Relaxed structures: Si7Ge

In Si7Ge, every Si atom was replaced by C or Sn. Each began in the structure of Si7Ge, and the atoms and the lattice relaxed within its symmetry.

GeC7 (P-43m), relaxed in PBE (GPAW):
{"group": "P-43m", "cell": {"a": 3.873}, "sites": [["C", "3d", 0, 0, 0.5], ["C", "4e", 0.2277, 0.2277, 0.2277], ["Ge", "1b", 0.5, 0.5, 0.5]]}

GeC7 (P-43m), relaxed in PBEsol (VASP):
{"group": "P-43m", "cell": {"a": 3.853}, "sites": [["C", "3d", 0, 0, 0.5], ["C", "4e", 0.2272, 0.2272, 0.2272], ["Ge", "1b", 0.5, 0.5, 0.5]]}

Sn7Ge (P-43m), relaxed in PBE (GPAW):
{"group": "P-43m", "cell": {"a": 6.53}, "sites": [["Ge", "1b", 0.5, 0.5, 0.5], ["Sn", "3d", 0, 0, 0.5], ["Sn", "4e", 0.2582, 0.2582, 0.2582]]}
